Crystal record: In2MnGeTe5 (P3m1)

This crystal was built from Sc2MnGeTe5 (P3m1; itself made from Ge2Sb2Te5 by substitution) by replacing Sc by In.

rev-vdW-DF2: plane-wave DFT (VASP), gave the structure
HSE03: hybrid DFT (VASP), at the rev-vdW-DF2 geometry

Computing times, on virtual CPUs of a shared server
Method | k-points | One run
rev-vdW-DF2 (VASP) | 9×9×2 | 3.3 min on 16 CPUs
HSE03 (VASP) | 5×5×1 | 23 min on 8 CPUs
One run is the wall time to compute the 9-atom cell from scratch, at fixed geometry with those k-points, plus any analysis of its bands, orbitals and charges, which differs between methods.

A machine-learned potential finds that this structure, once disturbed, distorts and gains at least 34 meV per atom. The density of states is a broadened average over interpolated bands, and can be 20% or more from the value at the Fermi level itself. The formation energy's elemental references include antiferromagnetic fcc Mn. The spins were started parallel, and another order may lie lower.

The crystal is trigonal (P3m1). Its primitive cell in POSCAR format:
In2MnGeTe5
1.0
2.0961 -3.6305 0
-4.1922 0 0
0 0 -16.913
In Mn Ge Te
2 1 1 5
Direct
0 0 0.3248
0 0 0.6789
0.6667 0.3333 0.898
0.3333 0.6667 0.102
0 0 0.9872
0.6667 0.3333 0.1965
0.3333 0.6667 0.8096
0.3333 0.6667 0.4163
0.6667 0.3333 0.5868

Property | rev-vdW-DF2 | HSE03
Formation energy (eV/atom) | −0.147 | n/a
Spin moment per atom (μB) | 0.47 | 0.55
Volume per atom (Å³) | 28.60 | n/a
Density of states at E_F (states/eV per atom) | 0.43 | n/a

It has no band gap in rev-vdW-DF2, and the states at the Fermi level are mainly Te p and Mn d.